Relaxed structures: Ta3Mo2CrN6

Biaxial strain was applied to Ta3Mo2CrN6 in the (0001) plane. Positive strain is tensile. The atoms and the rest of the lattice relaxed, so that the only stress is the imposed one.

Ta3Mo2CrN6 (P3m1), -0.5% biaxial strain in the (0001) plane, relaxed in PBEsol (Quantum ESPRESSO):
{"group": "P3m1", "cell": {"a": 2.835, "c": 16.928}, "sites": [["Cr", "1a", 0, 0, 0.5034], ["Mo", "1a", 0, 0, 0.6581], ["Mo", "1a", 0, 0, 0.9987], ["N", "1b", "1/3", "2/3", 0.256], ["N", "1b", "1/3", "2/3", 0.5744], ["N", "1b", "1/3", "2/3", 0.9145], ["N", "1c", "2/3", "1/3", 0.0827], ["N", "1c", "2/3", "1/3", 0.4288], ["N", "1c", "2/3", "1/3", 0.7426], ["Ta", "1a", 0, 0, 0.1689], ["Ta", "1a", 0, 0, 0.3433], ["Ta", "1a", 0, 0, 0.8287]]}

Ta3Mo2CrN6 (P3m1), +0.5% biaxial strain in the (0001) plane, relaxed in PBEsol (Quantum ESPRESSO):
{"group": "P3m1", "cell": {"a": 2.863, "c": 16.848}, "sites": [["Cr", "1a", 0, 0, 0.5036], ["Mo", "1a", 0, 0, 0.658], ["Mo", "1a", 0, 0, 0.9987], ["N", "1b", "1/3", "2/3", 0.256], ["N", "1b", "1/3", "2/3", 0.5745], ["N", "1b", "1/3", "2/3", 0.9143], ["N", "1c", "2/3", "1/3", 0.0828], ["N", "1c", "2/3", "1/3", 0.4285], ["N", "1c", "2/3", "1/3", 0.7428], ["Ta", "1a", 0, 0, 0.1687], ["Ta", "1a", 0, 0, 0.3434], ["Ta", "1a", 0, 0, 0.8287]]}

Ta3Mo2CrN6 (P3m1), +1% biaxial strain in the (0001) plane, relaxed in PBEsol (Quantum ESPRESSO):
{"group": "P3m1", "cell": {"a": 2.878, "c": 16.812}, "sites": [["Cr", "1a", 0, 0, 0.5037], ["Mo", "1a", 0, 0, 0.658], ["Mo", "1a", 0, 0, 0.9987], ["N", "1b", "1/3", "2/3", 0.2559], ["N", "1b", "1/3", "2/3", 0.5745], ["N", "1b", "1/3", "2/3", 0.9142], ["N", "1c", "2/3", "1/3", 0.0829], ["N", "1c", "2/3", "1/3", 0.4283], ["N", "1c", "2/3", "1/3", 0.7429], ["Ta", "1a", 0, 0, 0.1687], ["Ta", "1a", 0, 0, 0.3435], ["Ta", "1a", 0, 0, 0.8287]]}

Ta3Mo2CrN6 (P3m1), +1% biaxial strain in the (0001) plane, other dimensions held, relaxed in PBEsol (Quantum ESPRESSO):
{"group": "P3m1", "cell": {"a": 2.878, "c": 16.888}, "sites": [["Cr", "1a", 0, 0, 0.5037], ["Mo", "1a", 0, 0, 0.6581], ["Mo", "1a", 0, 0, 0.9987], ["N", "1b", "1/3", "2/3", 0.2559], ["N", "1b", "1/3", "2/3", 0.5746], ["N", "1b", "1/3", "2/3", 0.9142], ["N", "1c", "2/3", "1/3", 0.0829], ["N", "1c", "2/3", "1/3", 0.4282], ["N", "1c", "2/3", "1/3", 0.7429], ["Ta", "1a", 0, 0, 0.1687], ["Ta", "1a", 0, 0, 0.3434], ["Ta", "1a", 0, 0, 0.8287]]}
